Relaxed structures: ZrSe2

One point defect at a time was put into ZrSe2: Se vacancy (site 2 of 2); Zr vacancy (site 1 of 2); Zr vacancy (site 2 of 2). The perfect cell has 36 atoms. Its lattice was held, and the atoms relaxed.

ZrSe2 (P63/mmc), relaxed in r2SCAN+D3(BJ):
{"group": "P6_3/mmc", "cell": {"a": 3.733, "c": 25.157}, "sites": [["Se", "4f", "1/3", "2/3", 0.0632], ["Se", "4f", "1/3", "2/3", 0.6839], ["Zr", "2a", 0, 0, 0], ["Zr", "2b", 0, 0, 0.25]]}

ZrSe2 (P63/mmc), relaxed in rVV10:
{"group": "P6_3/mmc", "cell": {"a": 3.774, "c": 25.041}, "sites": [["Se", "4f", "1/3", "2/3", 0.0647], ["Se", "4f", "1/3", "2/3", 0.6826], ["Zr", "2a", 0, 0, 0], ["Zr", "2b", 0, 0, 0.25]]}

A neutral Se vacancy (site 2 of 2) in ZrSe2 (P63/mmc), 36-atom cell, relaxed in r2SCAN+D3(BJ):
{"group": "P-62m", "cell": {"a": 6.466, "c": 25.157}, "sites": [["Se", "1a", 0, 0, 0], ["Se", "2e", 0, 0, 0.3145], ["Se", "4h", "1/3", "2/3", 0.0707], ["Se", "4h", "1/3", "2/3", 0.3145], ["Se", "6i", 0, 0.6667, 0.434], ["Se", "6i", 0, 0.6675, 0.1882], ["Zr", "3f", 0, 0.4014, 0], ["Zr", "3g", 0, 0.3333, 0.5], ["Zr", "6i", 0, 0.3335, 0.2515]]}

A neutral Se vacancy (site 2 of 2) in ZrSe2 (P63/mmc), 36-atom cell, relaxed in rVV10:
{"group": "P31m", "cell": {"a": 6.536, "c": 25.041}, "sites": [["Se", "1a", 0, 0, 0.248], ["Se", "1a", 0, 0, 0.5639], ["Se", "1a", 0, 0, 0.9323], ["Se", "2b", "1/3", "2/3", 0.1758], ["Se", "2b", "1/3", "2/3", 0.3204], ["Se", "2b", "1/3", "2/3", 0.5638], ["Se", "2b", "1/3", "2/3", 0.9323], ["Se", "3c", 0, 0.6666, 0.6807], ["Se", "3c", 0, 0.6666, 0.8154], ["Se", "3c", 0, 0.6678, 0.0615], ["Se", "3c", 0, 0.6678, 0.4347], ["Zr", "3c", 0, 0.3333, 0.7481], ["Zr", "3c", 0, 0.3336, 0.4995], ["Zr", "3c", 0, 0.3336, 0.9967], ["Zr", "3c", 0, 0.4025, 0.2481]]}

A neutral Zr vacancy (site 1 of 2) in ZrSe2 (P63/mmc), 36-atom cell, relaxed in r2SCAN+D3(BJ):
35
Lattice="5.6 3.2332 0 0 -6.4663 0 0 0 -25.1569" pbc="T T T"
Zr 3.689 0.288 -25.055
Se 5.279 -1.639 -24.247
Se 1.414 -1.165 -23.985
Se 3.162 -4.407 -23.289
Se 1.577 -5.485 -20.514
Se 3.425 -2.217 -20.53
Se 5.319 0.956 -20.529
Zr 5.328 -3.324 -18.947
Zr 1.602 -3.317 -18.824
Zr 3.471 -0.085 -18.809
Se 1.611 -5.472 -17.199
Se 3.51 -2.244 -17.203
Se 5.366 1.018 -17.199
Se 1.86 -1.083 -14.157
Se 5.592 -1.083 -14.157
Se 3.726 2.15 -14.156
Zr 1.862 -3.238 -12.567
Zr 3.728 -0.005 -12.567
Zr 5.595 3.228 -12.567
Se 3.732 -2.159 -10.977
Se 1.865 1.073 -10.978
Se 5.599 1.073 -10.977
Se 0.221 -4.26 -7.937
Se 2.072 -0.998 -7.931
Se 3.974 2.235 -7.935
Zr 2.114 -3.156 -6.323
Zr 3.983 0.076 -6.321
Zr 0.258 0.084 -6.181
Se 0.262 -4.195 -4.609
Se 2.163 -1.022 -4.604
Se 4.008 2.24 -4.62
Se 2.366 1.226 -1.855
Se 4.111 -2.013 -1.165
Se 0.249 -1.541 -0.903
Zr 1.842 -3.466 -0.09

A neutral Zr vacancy (site 1 of 2) in ZrSe2 (P63/mmc), 36-atom cell, relaxed in rVV10:
35
Lattice="5.6604 3.2681 0 0 -6.5361 0 0 0 -25.0409" pbc="T T T"
Zr 3.728 0.331 -24.96
Se 5.309 -1.621 -24.092
Se 1.415 -1.13 -23.855
Se 3.203 -4.419 -23.158
Se 1.638 -5.54 -20.465
Se 3.476 -2.229 -20.485
Se 5.408 0.946 -20.488
Zr 5.41 -3.365 -18.955
Zr 1.654 -3.35 -18.712
Zr 3.545 -0.085 -18.696
Se 1.655 -5.535 -17.102
Se 3.597 -2.273 -17.103
Se 5.462 1.045 -17.099
Se 1.883 -1.108 -14.127
Se 5.656 -1.107 -14.127
Se 3.769 2.161 -14.126
Zr 1.886 -3.286 -12.508
Zr 3.773 -0.017 -12.508
Zr 5.66 3.251 -12.508
Se 0.002 -2.195 -10.889
Se 3.776 -2.195 -10.889
Se 1.889 1.072 -10.89
Se 0.201 -4.336 -7.919
Se 2.061 -1.024 -7.911
Se 4.002 2.246 -7.914
Zr 2.115 -3.209 -6.312
Zr 4.006 0.057 -6.31
Zr 0.252 0.071 -6.062
Se 0.246 -4.239 -4.535
Se 2.19 -1.061 -4.525
Se 4.028 2.238 -4.55
Se 2.337 1.268 -1.871
Se 4.118 -2.01 -1.194
Se 0.237 -1.528 -0.96
Zr 1.829 -3.471 -0.074

A neutral Zr vacancy (site 2 of 2) in ZrSe2 (P63/mmc), 36-atom cell, relaxed in r2SCAN+D3(BJ):
{"group": "C2", "cell": {"a": 11.2, "b": 6.466, "c": 25.157, "beta": 90.0}, "sites": [["Se", "4c", 0.0009, 0.672, 0.9339], ["Se", "4c", 0.0022, 0.3334, 0.4275], ["Se", "4c", 0.0095, 0.3387, 0.8107], ["Se", "4c", 0.0097, 0.6726, 0.6841], ["Se", "4c", 0.1343, 0.8346, 0.5347], ["Se", "4c", 0.1571, 0.8396, 0.1892], ["Se", "4c", 0.1581, 0.1725, 0.3155], ["Se", "4c", 0.1658, 0.172, 0.0661], ["Se", "4c", 0.1675, 0.172, 0.9339], ["Se", "4c", 0.1757, 0.8405, 0.8107], ["Se", "4c", 0.1763, 0.7988, 0.4409], ["Se", "4c", 0.1769, 0.1729, 0.6837], ["Zr", "2a", 0, 0.0053, 0], ["Zr", "4c", 0.009, 0.0056, 0.7473], ["Zr", "4c", 0.1485, 0.4462, 0.4987], ["Zr", "4c", 0.157, 0.5057, 0.2522], ["Zr", "4c", 0.1667, 0.5053, 0], ["Zr", "4c", 0.1758, 0.5063, 0.748]]}

A neutral Zr vacancy (site 2 of 2) in ZrSe2 (P63/mmc), 36-atom cell, relaxed in rVV10:
{"group": "C2", "cell": {"a": 11.321, "b": 6.536, "c": 25.041, "beta": 90.0}, "sites": [["Se", "4c", 0.0013, 0.673, 0.4325], ["Se", "4c", 0.0027, 0.3324, 0.9266], ["Se", "4c", 0.0101, 0.339, 0.3119], ["Se", "4c", 0.0104, 0.673, 0.1822], ["Se", "4c", 0.1347, 0.8366, 0.0369], ["Se", "4c", 0.1565, 0.8404, 0.6881], ["Se", "4c", 0.1579, 0.173, 0.8172], ["Se", "4c", 0.1656, 0.1729, 0.5675], ["Se", "4c", 0.1678, 0.1732, 0.4325], ["Se", "4c", 0.1759, 0.8012, 0.9396], ["Se", "4c", 0.1761, 0.8415, 0.3119], ["Se", "4c", 0.178, 0.1737, 0.1817], ["Zr", "2b", 0, 0.0064, 0.5], ["Zr", "4c", 0.0089, 0.0062, 0.2469], ["Zr", "4c", 0.1491, 0.4492, 0.9988], ["Zr", "4c", 0.1569, 0.5062, 0.7523], ["Zr", "4c", 0.1667, 0.5064, 0.5002], ["Zr", "4c", 0.1758, 0.507, 0.2479]]}
